Relaxed structures: VTc

In VTc, one Tc atom in 16 was replaced by Fe or Cd. All runs used one cell of 32 atoms, in which the atoms and the lattice relaxed.

Fe substituting for Tc in VTc (Pm-3m), 1 in 16, relaxed in r2SCAN:
{"group": "Fm-3m", "cell": {"a": 11.989}, "sites": [["Fe", "4a", 0, 0, 0], ["Tc", "4b", 0, 0, 0.5], ["Tc", "8c", 0.25, 0.25, 0.25], ["Tc", "24d", 0, 0.25, 0.25], ["Tc", "24e", 0, 0, 0.2476], ["V", "32f", 0.1243, 0.1243, 0.1243], ["V", "32f", 0.1252, 0.1252, 0.3748]]}

Fe substituting for Tc in VTc (Pm-3m), 1 in 16, relaxed in PBEsol:
{"group": "Fm-3m", "cell": {"a": 11.916}, "sites": [["Fe", "4a", 0, 0, 0], ["Tc", "4b", 0, 0, 0.5], ["Tc", "8c", 0.25, 0.25, 0.25], ["Tc", "24d", 0, 0.25, 0.25], ["Tc", "24e", 0, 0, 0.2477], ["V", "32f", 0.1244, 0.1244, 0.1244], ["V", "32f", 0.1252, 0.1252, 0.3748]]}

Cd substituting for Tc in VTc (Pm-3m), 1 in 16, relaxed in r2SCAN:
{"group": "Fm-3m", "cell": {"a": 12.069}, "sites": [["Cd", "4a", 0, 0, 0], ["Tc", "4b", 0, 0, 0.5], ["Tc", "8c", 0.25, 0.25, 0.25], ["Tc", "24d", 0, 0.25, 0.25], ["Tc", "24e", 0, 0, 0.2498], ["V", "32f", 0.124, 0.124, 0.376], ["V", "32f", 0.1287, 0.1287, 0.1287]]}

Cd substituting for Tc in VTc (Pm-3m), 1 in 16, relaxed in PBEsol:
{"group": "Fm-3m", "cell": {"a": 11.996}, "sites": [["Cd", "4a", 0, 0, 0], ["Tc", "4b", 0, 0, 0.5], ["Tc", "8c", 0.25, 0.25, 0.25], ["Tc", "24d", 0, 0.25, 0.25], ["Tc", "24e", 0, 0, 0.2499], ["V", "32f", 0.1239, 0.1239, 0.3761], ["V", "32f", 0.1288, 0.1288, 0.1288]]}
